Relaxed structures: Sr2Zn4AlSn3

In Sr2Zn4AlSn3, one Sr atom in 8 was replaced by Na, Y or La. All runs used one cell of 40 atoms, in which the atoms and the lattice relaxed.

Sr2Zn4AlSn3 (P-4m2), relaxed in HSE06:
{"group": "P-4m2", "cell": {"a": 4.516, "c": 11.565}, "sites": [["Al", "1c", 0.5, 0.5, 0.5], ["Sn", "1d", 0, 0, 0.5], ["Sn", "2g", 0, 0.5, 0.8638], ["Sr", "2g", 0, 0.5, 0.2503], ["Zn", "1a", 0, 0, 0], ["Zn", "1b", 0.5, 0.5, 0], ["Zn", "2g", 0, 0.5, 0.6342]]}

Na substituting for Sr in Sr2Zn4AlSn3 (P-4m2), 1 in 8, relaxed in r2SCAN:
40
Lattice="0 8.9473 0 -8.932 0 0 4.466 4.4736 11.5237" pbc="T T T"
Zn -4.466 4.475 0.018
Zn -6.695 6.71 0.028
Zn -2.237 6.71 0.028
Zn -4.466 8.946 0.018
Sn -6.724 4.446 1.568
Sn -2.208 4.446 1.568
Sn -6.724 8.975 1.568
Sn -2.208 8.975 1.568
Sr -4.466 2.237 2.877
Na 0 2.237 2.911
Sr -4.466 6.71 2.865
Sr 0 6.71 2.876
Zn -6.715 4.452 4.209
Zn -2.217 4.452 4.209
Zn -6.715 8.969 4.209
Zn -2.217 8.969 4.209
Sn -4.466 4.468 5.75
Al -2.226 6.71 5.747
Al 2.226 6.71 5.747
Sn -4.466 8.952 5.75
Al -2.227 2.237 5.764
Al 2.227 2.237 5.764
Sn 0 4.469 5.763
Sn 0 8.952 5.763
Zn -4.466 6.71 7.288
Zn 0 6.71 7.309
Zn -4.466 11.184 7.313
Zn 0 11.184 7.318
Sr -2.231 4.471 8.645
Sr 2.231 4.471 8.645
Sr -2.231 8.95 8.645
Sr 2.231 8.95 8.645
Sn -4.466 6.71 9.933
Sn 0 6.71 9.961
Sn -4.466 11.184 9.966
Sn 0 11.184 9.97
Zn -4.466 4.49 11.514
Zn -2.247 6.71 11.516
Zn 2.247 6.71 11.516
Zn -4.466 8.931 11.514

Na substituting for Sr in Sr2Zn4AlSn3 (P-4m2), 1 in 8, relaxed in PBEsol:
40
Lattice="0 8.8607 0 -8.8543 0 0 4.4271 4.4304 11.4492" pbc="T T T"
Zn -4.427 4.43 0.017
Zn -6.639 6.646 0.024
Zn -2.216 6.646 0.024
Zn -4.427 8.861 0.017
Sn -6.665 4.402 1.561
Sn -2.189 4.402 1.561
Sn -6.665 8.889 1.561
Sn -2.189 8.889 1.561
Sr -4.427 6.646 2.848
Sr -4.427 2.215 2.86
Na 0 2.215 2.902
Sr 0 6.646 2.859
Zn -6.655 4.412 4.176
Zn -2.2 4.412 4.176
Zn -6.655 8.88 4.176
Zn -2.2 8.88 4.176
Sn -4.427 4.428 5.713
Sn 0 4.426 5.726
Al -2.209 6.646 5.712
Al 2.209 6.646 5.712
Sn -4.427 8.863 5.713
Sn 0 8.865 5.726
Al -2.209 11.076 5.731
Al 2.209 11.076 5.731
Zn -4.427 6.646 7.252
Zn 0 6.646 7.267
Zn -4.427 11.076 7.271
Zn 0 11.076 7.279
Sr -2.211 4.428 8.589
Sr 2.211 4.428 8.589
Sr -2.211 8.863 8.589
Sr 2.211 8.863 8.589
Sn -4.427 6.646 9.869
Sn 0 6.646 9.888
Sn -4.427 11.076 9.893
Sn 0 11.076 9.902
Zn -4.427 4.44 11.436
Zn -2.221 6.646 11.436
Zn 2.221 6.646 11.436
Zn -4.427 8.851 11.436

Na substituting for Sr in Sr2Zn4AlSn3 (P-4m2), 1 in 8, relaxed in HSE06:
40
Lattice="0 8.9719 0 -8.9664 0 0 4.4832 4.486 11.6498" pbc="T T T"
Zn -4.483 4.487 0.017
Zn -6.722 6.729 0.024
Zn -2.245 6.729 0.024
Zn -4.483 8.971 0.017
Sn -6.747 4.461 1.59
Sn -2.219 4.461 1.59
Sn -6.747 8.997 1.59
Sn -2.219 8.997 1.59
Sr -4.483 2.243 2.91
Na 0 2.243 2.945
Sr -4.483 6.729 2.906
Sr 0 6.729 2.911
Zn -6.746 4.457 4.241
Zn -2.221 4.457 4.241
Zn -6.746 9.001 4.241
Zn -2.221 9.001 4.241
Sn -4.483 4.482 5.81
Sn 0 4.483 5.828
Al -2.236 6.729 5.809
Al 2.236 6.729 5.809
Sn -4.483 8.976 5.81
Sn 0 8.975 5.828
Al -2.237 11.215 5.835
Al 2.237 11.215 5.835
Zn -4.483 6.729 7.381
Zn 0 6.729 7.402
Zn -4.483 11.215 7.405
Zn 0 11.215 7.411
Sr -2.24 4.484 8.737
Sr 2.24 4.484 8.737
Sr -2.24 8.974 8.737
Sr 2.24 8.974 8.737
Sn -4.483 6.729 10.038
Sn 0 6.729 10.062
Sn -4.483 11.215 10.067
Sn 0 11.215 10.071
Zn -4.483 4.501 11.643
Zn -2.254 6.729 11.642
Zn 2.254 6.729 11.642
Zn -4.483 8.957 11.643

Y substituting for Sr in Sr2Zn4AlSn3 (P-4m2), 1 in 8, relaxed in r2SCAN:
40
Lattice="0 8.989 0 -8.9775 0 0 4.4888 4.4945 11.3699" pbc="T T T"
Zn -4.489 0.055 0.05
Zn -4.489 4.439 0.05
Zn -6.796 6.742 0.046
Zn -2.182 6.742 0.046
Sn -6.789 4.445 1.556
Sn -2.189 4.445 1.556
Sn -6.789 9.039 1.556
Sn -2.189 9.039 1.556
Sr -4.489 2.247 2.824
Sr -4.489 6.742 2.785
Sr 0 6.742 2.841
Y 0 2.247 2.899
Zn -6.767 4.462 4.162
Zn -2.21 4.462 4.162
Zn -6.767 9.022 4.162
Zn -2.21 9.022 4.162
Sn -4.489 4.479 5.646
Sn -4.489 9.004 5.646
Al -2.198 2.247 5.687
Al 2.198 2.247 5.687
Sn 0 4.457 5.7
Al -2.232 6.742 5.653
Al 2.232 6.742 5.653
Sn 0 9.027 5.7
Zn -4.489 6.742 7.131
Zn 0 6.742 7.187
Zn -4.489 11.236 7.176
Zn 0 11.236 7.292
Sr -2.24 4.488 8.54
Sr 2.24 4.488 8.54
Sr -2.24 8.995 8.54
Sr 2.24 8.995 8.54
Sn -4.489 6.742 9.761
Sn 0 6.742 9.825
Sn -4.489 11.236 9.812
Sn 0 11.236 9.954
Zn -4.489 4.522 11.325
Zn -2.279 6.742 11.334
Zn 2.279 6.742 11.334
Zn -4.489 8.962 11.325

Y substituting for Sr in Sr2Zn4AlSn3 (P-4m2), 1 in 8, relaxed in PBEsol:
40
Lattice="0 8.9139 0 -8.8958 0 0 4.4479 4.4569 11.278" pbc="T T T"
Zn -6.732 6.685 0.05
Zn -2.164 6.685 0.05
Zn -4.448 0.053 0.053
Zn -4.448 4.404 0.053
Sn -6.727 4.409 1.545
Sn -2.169 4.409 1.545
Sn -6.727 8.962 1.545
Sn -2.169 8.962 1.545
Sr -4.448 2.228 2.801
Sr -4.448 6.685 2.767
Sr 0 6.685 2.821
Y 0 2.228 2.867
Zn -6.706 4.423 4.127
Zn -2.189 4.423 4.127
Zn -6.706 8.948 4.127
Zn -2.189 8.948 4.127
Al -2.179 2.228 5.641
Al 2.179 2.228 5.641
Sn -4.448 4.441 5.6
Al -2.21 6.685 5.603
Al 2.21 6.685 5.603
Sn -4.448 8.93 5.6
Sn 0 4.417 5.656
Sn 0 8.954 5.656
Zn -4.448 6.685 7.071
Zn 0 6.685 7.131
Zn -4.448 11.142 7.122
Zn 0 11.142 7.24
Sr -2.219 4.45 8.469
Sr 2.219 4.45 8.469
Sr -2.219 8.921 8.469
Sr 2.219 8.921 8.469
Sn -4.448 6.685 9.672
Sn 0 6.685 9.744
Sn -4.448 11.142 9.731
Sn 0 11.142 9.872
Zn -4.448 4.488 11.232
Zn -2.262 6.685 11.244
Zn 2.262 6.685 11.244
Zn -4.448 8.883 11.232

Y substituting for Sr in Sr2Zn4AlSn3 (P-4m2), 1 in 8, relaxed in HSE06:
40
Lattice="0 9.0185 0 -9.0022 0 0 4.5011 4.5092 11.487" pbc="T T T"
Zn -4.501 0.057 0.05
Zn -4.501 4.452 0.05
Zn -6.815 6.764 0.047
Zn -2.187 6.764 0.047
Sn -6.809 4.457 1.582
Sn -2.193 4.457 1.582
Sn -6.809 9.071 1.582
Sn -2.193 9.071 1.582
Sr -4.501 6.764 2.83
Sr -4.501 2.255 2.868
Y 0 2.255 2.944
Sr 0 6.764 2.883
Zn -6.785 4.476 4.198
Zn -2.218 4.476 4.198
Zn -6.785 9.052 4.198
Zn -2.218 9.052 4.198
Al -2.202 2.255 5.746
Al 2.202 2.255 5.746
Sn -4.501 4.494 5.706
Al -2.238 6.764 5.709
Al 2.238 6.764 5.709
Sn -4.501 9.033 5.706
Sn 0 4.47 5.758
Sn 0 9.058 5.758
Zn -4.501 6.764 7.214
Zn 0 6.764 7.266
Zn -4.501 11.273 7.256
Zn 0 11.273 7.377
Sr -2.247 4.505 8.614
Sr 2.247 4.505 8.614
Sr -2.247 9.023 8.614
Sr 2.247 9.023 8.614
Sn -4.501 6.764 9.854
Sn 0 6.764 9.913
Sn -4.501 11.273 9.902
Sn 0 11.273 10.048
Zn -4.501 4.535 11.44
Zn -2.282 6.764 11.448
Zn 2.282 6.764 11.448
Zn -4.501 8.993 11.44

La substituting for Sr in Sr2Zn4AlSn3 (P-4m2), 1 in 8, relaxed in r2SCAN:
40
Lattice="0 9.0216 0 -9.0218 0 0 4.5109 4.5108 11.3596" pbc="T T T"
Zn -4.511 0.022 0.012
Zn -4.511 4.489 0.012
Zn -6.791 6.766 0.01
Zn -2.231 6.766 0.01
Sn -6.781 4.499 1.545
Sn -2.241 4.499 1.545
Sn -6.781 9.033 1.545
Sn -2.241 9.033 1.545
Sr -4.511 2.255 2.82
La 0 2.255 2.803
Sr -4.511 6.766 2.806
Sr 0 6.766 2.827
Zn -6.771 4.507 4.166
Zn -2.251 4.507 4.166
Zn -6.771 9.025 4.166
Zn -2.251 9.025 4.166
Al -2.231 2.255 5.671
Al 2.231 2.255 5.671
Sn -4.511 4.511 5.672
Sn 0 4.488 5.675
Al -6.763 6.766 5.674
Al -2.259 6.766 5.674
Sn -4.511 9.021 5.672
Sn 0 9.044 5.675
Zn -4.511 6.766 7.182
Zn 0 6.766 7.179
Zn -4.511 11.277 7.178
Zn 0 11.277 7.228
Sr -2.253 4.507 8.538
Sr 2.253 4.507 8.538
Sr -2.253 9.025 8.538
Sr 2.253 9.025 8.538
Sn -4.511 6.766 9.821
Sn 0 6.766 9.822
Sn -4.511 11.277 9.819
Sn 0 11.277 9.874
Zn -4.511 4.512 11.351
Zn -2.258 6.766 11.354
Zn 2.258 6.766 11.354
Zn -4.511 9.021 11.351

La substituting for Sr in Sr2Zn4AlSn3 (P-4m2), 1 in 8, relaxed in PBEsol:
40
Lattice="0 8.9434 0 -8.9392 0 0 4.4696 4.4717 11.2609" pbc="T T T"
Zn -4.47 0.019 0.013
Zn -4.47 4.452 0.013
Zn -6.726 6.708 0.012
Zn -2.213 6.708 0.012
Sn -6.719 4.46 1.534
Sn -2.221 4.46 1.534
Sn -6.719 8.955 1.534
Sn -2.221 8.955 1.534
Sr -4.47 2.236 2.796
La 0 2.236 2.781
Sr -4.47 6.708 2.784
Sr 0 6.708 2.804
Zn -6.71 4.465 4.128
Zn -2.229 4.465 4.128
Zn -6.71 8.95 4.128
Zn -2.229 8.95 4.128
Al -2.211 2.236 5.619
Al 2.211 2.236 5.619
Sn 0 4.448 5.625
Sn -4.47 4.471 5.623
Al -6.702 6.708 5.622
Al -2.237 6.708 5.622
Sn -4.47 8.944 5.623
Sn 0 8.967 5.625
Zn -4.47 6.708 7.119
Zn 0 6.708 7.118
Zn -4.47 11.179 7.119
Zn 0 11.179 7.167
Sr -2.231 4.468 8.461
Sr 2.231 4.468 8.461
Sr -2.231 8.948 8.461
Sr 2.231 8.948 8.461
Sn -4.47 6.708 9.728
Sn 0 6.708 9.735
Sn -4.47 11.179 9.733
Sn 0 11.179 9.783
Zn -4.47 4.478 11.255
Zn -2.242 6.708 11.258
Zn 2.242 6.708 11.258
Zn -4.47 8.937 11.255

La substituting for Sr in Sr2Zn4AlSn3 (P-4m2), 1 in 8, relaxed in HSE06:
40
Lattice="0 9.0465 0 -9.0448 0 0 4.5224 4.5233 11.4778" pbc="T T T"
Zn -4.522 0.025 0.015
Zn -4.522 4.498 0.015
Zn -6.812 6.785 0.013
Zn -2.233 6.785 0.013
Sn -6.802 4.508 1.572
Sn -2.243 4.508 1.572
Sn -6.802 9.062 1.572
Sn -2.243 9.062 1.572
La 0 2.262 2.85
Sr -4.522 6.785 2.847
Sr -4.522 2.262 2.861
Sr 0 6.785 2.869
Zn -6.789 4.519 4.202
Zn -2.256 4.519 4.202
Zn -6.789 9.051 4.202
Zn -2.256 9.051 4.202
Al -2.232 2.262 5.729
Al 2.232 2.262 5.729
Sn -4.522 4.523 5.729
Sn 0 4.497 5.734
Al -6.781 6.785 5.731
Al -2.264 6.785 5.731
Sn -4.522 9.047 5.729
Sn 0 9.073 5.734
Zn -4.522 6.785 7.262
Zn 0 6.785 7.261
Zn -4.522 11.308 7.259
Zn 0 11.308 7.319
Sr -2.258 4.52 8.613
Sr 2.258 4.52 8.613
Sr -2.258 9.05 8.613
Sr 2.258 9.05 8.613
Sn -4.522 6.785 9.909
Sn 0 6.785 9.914
Sn -4.522 11.308 9.909
Sn 0 11.308 9.975
Zn -4.522 4.527 11.467
Zn -2.267 6.785 11.47
Zn 2.267 6.785 11.47
Zn -4.522 9.043 11.467
